Crystal record: Ti3Pt2Pd3Si8 (Pm)

The starting structure is that of TiSi (Pnma), with 3/8 of the Ti replaced by Pd and 1/4 of the Ti replaced by Pt in one ordered arrangement.

Our DFT code relaxed the cell in r2SCAN, with our DFT code's soft PAW datasets, plane waves to 500 eV, Gaussian smearing of 0.1 eV. That geometry also served for optB86b-vdW (VASP). A copy was also relaxed with PBEsol (our DFT code) and the machine-learned potential PET-MAD-S 1.6.

Computing times, on virtual CPUs of a shared Intel Xeon (Granite Rapids) server
Method | k-points | One run
r2SCAN (our DFT code) | 7×4×6 | 2.3 min on 6 CPUs
r2SCAN (VASP) | 7×4×6 | not given
PBEsol (our DFT code) | 7×4×6 | 3.1 min on 2 CPUs
optB86b-vdW (VASP) | 7×4×6 | not given
PET-MAD-S 1.6 | n/a | under 1 s on 1 CPU
One run is the wall time to compute the 16-atom cell from scratch, at fixed geometry with those k-points, plus any analysis of its bands, orbitals and charges, which differs between methods.

The density of states is a broadened average over interpolated bands, and can be 20% or more from the value at the Fermi level itself.

Method | Formation energy (eV/atom) | Volume per atom (Å³) | Bulk modulus (GPa) | Density of states within 0.4 eV of E_F (states/eV per atom)
r2SCAN | −0.465 | 14.47 | n/a | 0.42
PBEsol | −0.572 | 14.20 | n/a | 0.47
PET-MAD-S 1.6 | −0.492 | 14.35 | 142 | n/a
optB86b-vdW | n/a | n/a | n/a | 0.46

It has no band gap in r2SCAN.

At 0 K, PET-MAD-S 1.6 finds no imaginary vibration in a supercell of 64 atoms.

Monoclinic, Pm (No. 6), with a = 5.039 Å, b = 8.173 Å, c = 5.638 Å, β = 94.3°
Si 1b (0.198, 1/2, 0.496), 2c (0.936, 0.253, 0.583), 2c (0.647, 0.226, 0.108), 1b (0.406, 1/2, 0.927), 1a (0.924, 0, 0.328), 1a (0.316, 0, 0.880)
Ti 1b (0.681, 1/2, 0.338), 2c (0.144, 0.281, 0.170)
Pd 2c (0.442, 0.248, 0.675), 1a (0.840, 0, 0.804)
Pt 1b (0.881, 1/2, 0.840), 1a (0.416, 0, 0.314)